Relaxed structures: In8Te4Se3S

Biaxial strain was applied to a sheet of In8Te4Se3S in its plane. Positive strain is tensile. Only the atoms relaxed in the strained cells.

A sheet of In8Te4Se3S, +0.75% biaxial strain in its plane, relaxed in PBEsol (VASP):
16
Lattice="8.3124 0 0 -4.1562 7.1987 0 0 0 18.4611" pbc="T T F"
Se 4.156 0.001 6.51
Se 2.079 3.599 6.51
Se 6.233 3.599 6.51
S 0 0 6.675
In 2.05 1.184 7.7
In 6.262 1.184 7.7
In 0 4.799 7.699
In 4.156 4.831 7.7
In 2.071 1.196 10.474
In 6.241 1.196 10.474
In 0 4.799 10.47
In 4.156 4.807 10.474
Te 0 0 11.947
Te 4.156 0.001 11.928
Te 2.079 3.599 11.928
Te 6.233 3.599 11.928

A sheet of In8Te4Se3S, +1.5% biaxial strain in its plane, relaxed in PBEsol (VASP):
16
Lattice="8.3743 0 0 -4.1871 7.2523 0 0 0 18.4611" pbc="T T F"
Se 4.187 0.001 6.528
Se 2.094 3.626 6.528
Se 6.28 3.626 6.528
S 0 0 6.691
In 2.064 1.192 7.699
In 6.31 1.192 7.699
In 0 4.835 7.697
In 4.187 4.869 7.699
In 2.086 1.204 10.475
In 6.288 1.204 10.475
In 0 4.835 10.47
In 4.187 4.843 10.475
Te 0 0 11.932
Te 4.187 0.001 11.911
Te 2.095 3.626 11.911
Te 6.28 3.626 11.911

A sheet of In8Te4Se3S, +3% biaxial strain in its plane, relaxed in PBEsol (VASP):
16
Lattice="8.498 0 0 -4.249 7.3595 0 0 0 18.4611" pbc="T T F"
Se 4.249 0.001 6.565
Se 2.125 3.679 6.565
Se 6.373 3.679 6.565
S 0 0 6.724
In 2.091 1.207 7.696
In 6.407 1.207 7.696
In 0 4.906 7.694
In 4.249 4.945 7.696
In 2.116 1.222 10.476
In 6.382 1.222 10.476
In 0 4.906 10.47
In 4.249 4.916 10.476
Te 0 0 11.901
Te 4.249 0.001 11.877
Te 2.126 3.679 11.877
Te 6.372 3.679 11.877
